Relaxed structures: TaNb5As2P4

One point defect at a time was put into TaNb5As2P4: As vacancy (site 2 of 2); Ta-on-Nb antisite (site 4 of 5). The perfect cell has 36 atoms. Its lattice was held, and the atoms relaxed.

TaNb5As2P4 (Cm), relaxed in r2SCAN:
{"group": "Cm", "cell": {"a": 12.027, "b": 3.375, "c": 10.137, "beta": 106.23}, "sites": [["As", "2a", 0.1673, 0, 0.8889], ["As", "2a", 0.4169, 0.5, 0.9731], ["Nb", "2a", 0.0008, 0.5, 0.4999], ["Nb", "2a", 0.0022, 0.5, 0.1738], ["Nb", "2a", 0.25, 0.5, 0.0927], ["Nb", "2a", 0.2501, 0.5, 0.741], ["Nb", "2a", 0.2504, 0.5, 0.4171], ["P", "2a", 0.1671, 0, 0.5528], ["P", "2a", 0.1675, 0, 0.2264], ["P", "2a", 0.4173, 0.5, 0.6359], ["P", "2a", 0.4181, 0.5, 0.3084], ["Ta", "2a", 0.4966, 0, 0.8249]]}

TaNb5As2P4 (Cm), relaxed in PBEsol:
{"group": "Cm", "cell": {"a": 11.865, "b": 3.358, "c": 10.083, "beta": 106.36}, "sites": [["As", "2a", 0.1684, 0, 0.8892], ["As", "2a", 0.4172, 0.5, 0.9734], ["Nb", "2a", 0.0005, 0.5, 0.4996], ["Nb", "2a", 0.0017, 0.5, 0.1739], ["Nb", "2a", 0.2495, 0.5, 0.0927], ["Nb", "2a", 0.2499, 0.5, 0.7408], ["Nb", "2a", 0.25, 0.5, 0.417], ["P", "2a", 0.1672, 0, 0.5527], ["P", "2a", 0.1675, 0, 0.2267], ["P", "2a", 0.4176, 0.5, 0.6355], ["P", "2a", 0.4183, 0.5, 0.3087], ["Ta", "2a", 0.4964, 0, 0.8247]]}

A neutral As vacancy (site 2 of 2) in TaNb5As2P4 (Cm), 36-atom cell, relaxed in r2SCAN:
35
Lattice="-6.0133 -5.0631 0.0006 6.0133 -5.0631 -0.0006 -2.8318 0 9.7336" pbc="T T T"
Nb -3.262 -6.751 0.885
Nb 2.738 -5.069 0.916
Nb -3.275 -3.369 0.916
Nb -0.465 -8.438 1.683
Nb -0.465 -5.063 1.683
Nb -0.454 -1.688 1.687
P 1.379 -6.751 2.172
P -4.63 -5.061 2.199
P 1.384 -3.378 2.198
P -1.86 -6.751 3
P 4.157 -5.064 2.996
P -1.856 -3.375 2.997
Nb -4.187 -6.751 4.062
Nb 1.831 -5.073 4.062
Nb -4.182 -3.365 4.062
Nb -1.41 -8.438 4.867
Nb -1.41 -5.064 4.867
Nb -1.408 -1.688 4.869
P 0.43 -6.751 5.417
P -5.568 -5.06 5.385
P 0.445 -3.379 5.385
P -2.773 -6.751 6.232
P 3.207 -5.054 6.2
P -2.807 -3.384 6.201
Nb -5.114 -6.751 7.224
Nb 0.903 -5.065 7.2
Nb -5.11 -3.373 7.2
Ta -2.378 -8.437 8.023
Ta -2.378 -5.065 8.023
Ta -2.36 -1.688 8.038
As -6.519 -5.021 8.658
As -0.506 -3.417 8.658
As -3.705 -6.751 9.45
As 2.223 -5.082 9.454
As -3.79 -3.357 9.455

A neutral As vacancy (site 2 of 2) in TaNb5As2P4 (Cm), 36-atom cell, relaxed in PBEsol:
35
Lattice="-5.9323 -5.037 0.0148 5.9323 -5.037 -0.0148 -2.8166 0 9.6812" pbc="T T T"
Nb -3.219 -6.716 0.888
Nb 2.691 -5.053 0.891
Nb -3.241 -3.342 0.905
Nb -0.471 -8.397 1.678
Nb -0.471 -5.035 1.678
Nb -0.455 -1.679 1.679
P 1.352 -6.716 2.166
P -4.569 -5.032 2.196
P 1.364 -3.363 2.181
P -1.841 -6.716 2.989
P 4.091 -5.041 2.967
P -1.841 -3.354 2.982
Nb -4.145 -6.716 4.047
Nb 1.791 -5.045 4.032
Nb -4.141 -3.35 4.046
Nb -1.409 -8.397 4.836
Nb -1.409 -5.035 4.836
Nb -1.405 -1.679 4.843
P 0.413 -6.716 5.373
P -5.505 -5.032 5.369
P 0.427 -3.363 5.354
P -2.746 -6.716 6.192
P 3.15 -5.026 6.154
P -2.783 -3.369 6.168
Nb -5.061 -6.716 7.191
Nb 0.864 -5.049 7.16
Nb -5.068 -3.346 7.175
Ta -2.351 -8.387 7.982
Ta -2.351 -5.045 7.982
Ta -2.347 -1.679 7.992
As -6.436 -5.004 8.625
As -0.504 -3.391 8.61
As -3.671 -6.716 9.409
As 2.18 -5.05 9.394
As -3.753 -3.345 9.409

A neutral Ta-on-Nb antisite (site 4 of 5) in TaNb5As2P4 (Cm), 36-atom cell, relaxed in r2SCAN:
36
Lattice="-6.0133 -5.0631 0.0006 6.0133 -5.0631 -0.0006 -2.8318 0 9.7336" pbc="T T T"
Nb -3.27 -6.749 0.903
Nb 2.742 -5.063 0.899
Nb -3.27 -3.378 0.903
Nb -0.466 -8.441 1.692
Ta -0.466 -5.063 1.695
Nb -0.466 -1.686 1.692
P 1.368 -6.748 2.201
P -4.64 -5.063 2.205
P 1.368 -3.378 2.201
P -1.857 -6.749 2.999
P 4.152 -5.063 3.001
P -1.857 -3.377 2.999
Nb -4.181 -6.751 4.059
Nb 1.828 -5.063 4.061
Nb -4.181 -3.375 4.059
Nb -1.406 -8.438 4.865
Nb -1.402 -5.063 4.863
Nb -1.406 -1.688 4.865
P 0.445 -6.752 5.382
P -5.569 -5.063 5.381
P 0.445 -3.374 5.382
P -2.794 -6.749 6.19
P 3.217 -5.063 6.189
P -2.794 -3.377 6.19
Nb -5.103 -6.75 7.214
Nb 0.91 -5.063 7.213
Nb -5.103 -3.377 7.214
Ta -2.378 -8.438 8.029
Ta -2.375 -5.063 8.034
Ta -2.378 -1.689 8.029
As -0.504 -6.752 8.652
As -6.52 -5.063 8.651
As -0.504 -3.374 8.652
As -3.754 -6.75 9.474
As 2.258 -5.063 9.47
As -3.754 -3.376 9.474

A neutral Ta-on-Nb antisite (site 4 of 5) in TaNb5As2P4 (Cm), 36-atom cell, relaxed in PBEsol:
36
Lattice="-5.9323 -5.037 0.0148 5.9323 -5.037 -0.0148 -2.8166 0 9.6812" pbc="T T T"
Nb -3.233 -6.714 0.904
Nb 2.699 -5.037 0.887
Nb -3.233 -3.36 0.904
Nb -0.47 -8.397 1.684
Ta -0.471 -5.037 1.687
Nb -0.47 -1.677 1.684
P 1.346 -6.715 2.188
P -4.583 -5.037 2.205
P 1.346 -3.359 2.188
P -1.839 -6.717 2.99
P 4.091 -5.037 2.976
P -1.839 -3.357 2.99
Nb -4.139 -6.716 4.044
Nb 1.79 -5.037 4.03
Nb -4.139 -3.358 4.044
Nb -1.402 -8.395 4.837
Nb -1.398 -5.037 4.835
Nb -1.402 -1.679 4.837
P 0.429 -6.717 5.346
P 0.429 -3.357 5.346
P -5.504 -5.037 5.36
P 3.164 -5.037 6.139
P -2.766 -6.714 6.155
P -2.766 -3.36 6.155
Nb -5.053 -6.715 7.18
Nb 0.879 -5.037 7.164
Nb -5.053 -3.359 7.18
Ta -2.366 -8.394 7.983
Ta -2.363 -5.037 7.988
Ta -2.366 -1.68 7.983
As -0.506 -6.717 8.604
As -6.44 -5.037 8.618
As -0.506 -3.357 8.604
As -3.724 -6.717 9.427
As 2.208 -5.037 9.411
As -3.724 -3.357 9.427
